Relaxed structures: Bi3Se4

The amount of P in Bi3Se4 was varied, by putting it in place of one Se atom (6-fold site) in cells of 28 and 7 atoms. In each cell the atoms and the lattice relaxed.

Bi3Se4 (R-3m), relaxed in optB88-vdW (CP2K):
{"group": "R-3m", "cell": {"a": 4.405, "c": 38.259}, "sites": [["Bi", "3a", 0, 0, 0], ["Bi", "6c", 0, 0, 0.4296], ["Se", "6c", 0, 0, 0.1334], ["Se", "6c", 0, 0, 0.2899]]}

P substituting for Se (6-fold site) in Bi3Se4 (R-3m), 6.25% P, relaxed in PBE+D3(BJ) (VASP):
{"group": "R3m", "cell": {"a": 8.536, "c": 37.399}, "sites": [["Bi", "3a", 0, 0, 0.0012], ["Bi", "3a", 0, 0, 0.4306], ["Bi", "3a", 0, 0, 0.5703], ["Bi", "9b", 0.0042, 0.5021, 0.4287], ["Bi", "9b", 0.0136, 0.5068, 0.9973], ["Bi", "9b", 0.1698, 0.3397, 0.9051], ["P", "3a", 0, 0, 0.2897], ["Se", "3a", 0, 0, 0.1337], ["Se", "3a", 0, 0, 0.7111], ["Se", "3a", 0, 0, 0.8674], ["Se", "9b", 0.0003, 0.5002, 0.8655], ["Se", "9b", 0.1671, 0.3342, 0.4686], ["Se", "9b", 0.1674, 0.3348, 0.0442], ["Se", "9b", 0.1675, 0.3351, 0.6227]]}

P substituting for Se (6-fold site) in Bi3Se4 (R-3m), 6.25% P, relaxed in optB88-vdW (CP2K):
{"group": "R3m", "cell": {"a": 8.709, "c": 38.799}, "sites": [["Bi", "3a", 0, 0, 0.4298], ["Bi", "3a", 0, 0, 0.5693], ["Bi", "3a", 0, 0, 0.9989], ["Bi", "9b", 0.0049, 0.5024, 0.4285], ["Bi", "9b", 0.1687, 0.3375, 0.9048], ["Bi", "9b", 0.1732, 0.3464, 0.3358], ["P", "3a", 0, 0, 0.709], ["Se", "3a", 0, 0, 0.1319], ["Se", "3a", 0, 0, 0.2882], ["Se", "3a", 0, 0, 0.8674], ["Se", "9b", 0.0003, 0.5001, 0.2898], ["Se", "9b", 0.0004, 0.5002, 0.8661], ["Se", "9b", 0.0014, 0.5007, 0.7102], ["Se", "9b", 0.167, 0.3339, 0.4667]]}

P substituting for Se (6-fold site) in Bi3Se4 (R-3m), 25% P, relaxed in PBE+D3(BJ) (VASP):
7
Lattice="2.0593 3.5668 0 -2.0593 3.5668 0 0 -2.3778 12.8757" pbc="T T T"
Bi 0 0 0.217
P 0 4.756 1.71
Bi 0 2.378 3.575
Se 0 0 5.151
Se 0 4.756 7.622
Bi 0 2.378 9.22
Se 0 0 11.133

P substituting for Se (6-fold site) in Bi3Se4 (R-3m), 25% P, relaxed in optB88-vdW (CP2K):
7
Lattice="2.109 3.6529 0 -2.109 3.6529 0 0 -2.4352 13.2285" pbc="T T T"
Bi 0 0 0.215
P 0 4.87 1.724
Bi 0 2.435 3.681
Se 0 0 5.257
Se 0 4.87 7.886
Bi 0 2.435 9.49
Se 0 0 11.434
